Relaxed structures: AlInGa6P2As6

Shear strain was applied to AlInGa6P2As6 between [100] and [010]. The strain is the decrease of the right angle between them, in hundredths of a radian. Indices refer to the conventional cell of the ordered crystal (Cm). Only the atoms relaxed in the strained cells.

AlInGa6P2As6 (Cm), +0.75% shear strain between [100] and [010], relaxed in LDA (VASP):
16
Lattice="0.0297 7.931 0 -6.8655 3.9397 0 2.2829 -3.9569 6.4931" pbc="T T T"
Ga -6.824 3.943 0.026
Ga -3.461 5.937 0.019
Ga -6.81 7.906 0.027
Ga -3.446 9.901 0.018
P -5.711 5.924 0.714
As -2.278 3.954 0.813
As -2.262 7.919 0.813
P -5.697 9.89 0.8
Ga -2.279 3.964 3.246
In -5.702 5.931 3.203
Ga -2.264 7.923 3.247
Al -5.697 9.896 3.189
As -1.222 1.976 4.095
As -4.525 3.863 4.097
As -1.121 5.942 4.063
As -4.51 7.994 4.096

AlInGa6P2As6 (Cm), +1.5% shear strain between [100] and [010], relaxed in LDA (VASP):
16
Lattice="0.0595 7.931 0 -6.8507 3.9139 0 2.2681 -3.9482 6.4931" pbc="T T T"
Ga -6.809 3.919 0.026
Ga -3.439 5.925 0.019
Ga -6.781 7.882 0.027
Ga -3.409 9.889 0.017
P -5.689 5.901 0.714
As -2.263 3.942 0.812
As -2.232 7.907 0.814
P -5.66 9.867 0.8
Ga -2.293 -0.014 3.247
Ga -2.264 3.958 3.245
In -5.68 5.914 3.203
Al -5.66 9.878 3.189
As -1.214 1.969 4.095
As -4.51 3.844 4.096
As -1.099 5.934 4.063
As -4.48 7.975 4.096

AlInGa6P2As6 (Cm), +2.25% shear strain between [100] and [010], relaxed in LDA (VASP):
16
Lattice="0.0892 7.931 0 -6.8358 3.8881 0 2.2532 -3.9396 6.4931" pbc="T T T"
Ga -6.794 3.898 0.03
Ga -3.418 5.912 0.017
Ga -6.752 7.861 0.026
Ga -3.372 9.879 0.017
P -5.666 5.88 0.715
As -2.248 3.93 0.814
As -2.203 7.894 0.811
P -5.623 9.844 0.8
Ga -2.291 -0.026 3.245
Ga -2.252 3.946 3.247
In -5.656 5.903 3.204
Al -5.623 9.86 3.189
As -1.205 1.957 4.093
As -4.498 3.828 4.095
As -1.077 5.922 4.063
As -4.447 7.96 4.099
